Relaxed structures: In2Ga2As3Sb

One point defect at a time was put into In2Ga2As3Sb: As-on-Ga antisite (next to 4 As); Ga-on-As antisite (site 3 of 3). The perfect cell has 32 atoms. Its lattice was held, and the atoms relaxed.

In2Ga2As3Sb (Pm), relaxed in r2SCAN (VASP):
{"group": "Pm", "cell": {"a": 6.94, "b": 4.216, "c": 7.402, "beta": 90.21}, "sites": [["As", "1a", 0.6316, 0, 0.6864], ["As", "1b", 0.1337, 0.5, 0.817], ["As", "1b", 0.6163, 0.5, 0.1445], ["Ga", "1a", 0.9922, 0, 0.686], ["Ga", "1b", 0.4965, 0.5, 0.8291], ["In", "1a", 0.5208, 0, 0.3388], ["In", "1b", 0.9936, 0.5, 0.1445], ["Sb", "1a", 0.1193, 0, 0.3536]]}

A neutral As-on-Ga antisite (next to 4 As) in In2Ga2As3Sb (Pm), 32-atom cell, relaxed in r2SCAN (VASP):
32
Lattice="-6.9266 0 7.3888 6.9537 0 7.4147 6.9401 8.4321 0.0129" pbc="T T T"
As 0.951 2.128 1.339
Ga -0.005 0.052 2.338
As 4.46 4.058 2.383
Sb 0.839 -0.001 4.8
Sb 0.825 4.214 4.766
Sb 7.779 4.217 4.813
In -3.333 0.03 4.893
In 3.615 0.02 4.909
In 3.607 4.186 4.906
As -2.641 2.109 6.346
In -0.023 2.114 6.317
In 6.917 2.102 6.33
In 0.022 6.324 6.333
As 4.226 6.324 6.316
In 6.834 6.324 6.288
As 4.3 2.107 6.359
Ga -3.468 2.065 8.668
As 0.965 2.088 8.74
Ga 3.472 2.151 8.68
Ga 3.443 6.324 8.67
As 7.766 6.324 8.718
As 10.421 6.324 8.711
As 0.926 6.324 8.782
Ga -0.061 0.005 9.714
Ga 0.009 4.164 9.739
As 4.38 4.239 9.734
Ga 6.879 4.211 9.727
As 4.38 8.41 9.734
As 4.474 0.158 9.785
Sb 0.838 0.002 12.168
In 3.628 4.196 12.311
As 4.343 6.324 13.707

A neutral As-on-Ga antisite (next to 4 As) in In2Ga2As3Sb (Pm), 32-atom cell, relaxed in PBE (VASP):
32
Lattice="-7.0184 0 7.4826 7.0385 0 7.5019 7.0285 8.5561 0.0097" pbc="T T T"
As 0.956 2.156 1.368
Ga -0.011 0.048 2.37
As 4.497 4.135 2.4
Sb 0.834 4.275 4.837
Sb 0.842 0 4.868
In 3.656 0.022 4.949
Sb 7.871 4.278 4.878
In -3.376 0.028 4.95
In 3.653 4.25 4.96
As -2.676 2.143 6.412
In -0.026 2.147 6.411
As 4.352 2.135 6.421
In 7.002 2.131 6.421
In 0.021 6.417 6.422
As 4.29 6.417 6.385
In 6.934 6.417 6.39
Ga -3.519 2.098 8.767
Ga 3.51 2.18 8.777
Ga 3.48 6.417 8.767
As 7.886 6.417 8.846
As 10.569 6.417 8.792
As 0.966 2.122 8.86
As 0.929 6.417 8.899
Ga -0.064 0.006 9.837
As 4.425 4.298 9.839
Ga 6.964 4.272 9.847
As 4.425 8.536 9.839
As 4.507 0.143 9.892
Ga -0.001 4.231 9.862
Sb 0.844 0.003 12.329
In 3.666 4.256 12.442
As 4.396 6.417 13.842

A neutral Ga-on-As antisite (site 3 of 3) in In2Ga2As3Sb (Pm), 32-atom cell, relaxed in r2SCAN (VASP):
32
Lattice="-6.9266 0 7.3888 6.9537 0 7.4147 6.9401 8.4321 0.0129" pbc="T T T"
As 0.971 2.105 1.377
Ga -0.106 0 2.319
As 4.381 4.211 2.31
In -3.279 0 4.832
Sb 0.881 0 4.771
Sb 0.841 4.215 4.774
Sb 7.781 4.217 4.787
In 3.668 0 4.932
In 3.637 4.211 4.872
As -2.68 2.102 6.32
In -0.067 2.098 6.333
As 4.26 6.33 6.333
In 6.873 6.334 6.346
As 4.286 2.133 6.359
In 6.897 2.115 6.384
In -0.044 6.317 6.371
Ga -3.451 2.114 8.677
As 0.925 2.127 8.743
Ga 3.455 2.072 8.741
Ga 3.489 6.318 8.69
As 0.984 6.327 8.779
As 7.865 6.305 8.756
Ga 10.395 6.36 8.754
Ga 4.404 0 9.649
As -2.541 0 9.726
Ga -0.042 0 9.715
Ga -0.051 4.215 9.705
As 4.394 4.221 9.711
Ga 6.889 4.217 9.718
Sb 0.862 0 12.192
In 3.651 4.222 12.274
As 4.299 6.299 13.761

A neutral Ga-on-As antisite (site 3 of 3) in In2Ga2As3Sb (Pm), 32-atom cell, relaxed in PBE (VASP):
32
Lattice="-7.0184 0 7.4826 7.0385 0 7.5019 7.0285 8.5561 0.0097" pbc="T T T"
As 0.983 2.136 1.391
Ga -0.107 0 2.329
As 4.432 4.269 2.342
Sb 0.892 0 4.822
Sb 0.854 4.271 4.828
Sb 7.882 4.285 4.837
In -3.349 0 4.913
In 3.684 4.264 4.935
In 3.717 0 4.995
As -2.707 2.138 6.391
In -0.063 2.124 6.406
As 4.341 2.159 6.447
In -0.041 6.399 6.444
As 4.321 6.418 6.401
In 6.966 6.432 6.415
In 6.987 2.157 6.453
Ga -3.498 2.141 8.781
Ga 3.531 6.415 8.791
Ga 3.487 2.118 8.858
As 0.928 2.159 8.852
As 0.993 6.42 8.883
As 7.957 6.397 8.861
Ga 10.516 6.438 8.868
As -2.585 0 9.849
Ga -0.056 0 9.827
Ga 4.457 0 9.766
Ga -0.059 4.281 9.817
As 4.442 4.287 9.834
Ga 6.97 4.275 9.827
Sb 0.854 0 12.341
In 3.694 4.292 12.427
As 4.351 6.398 13.939
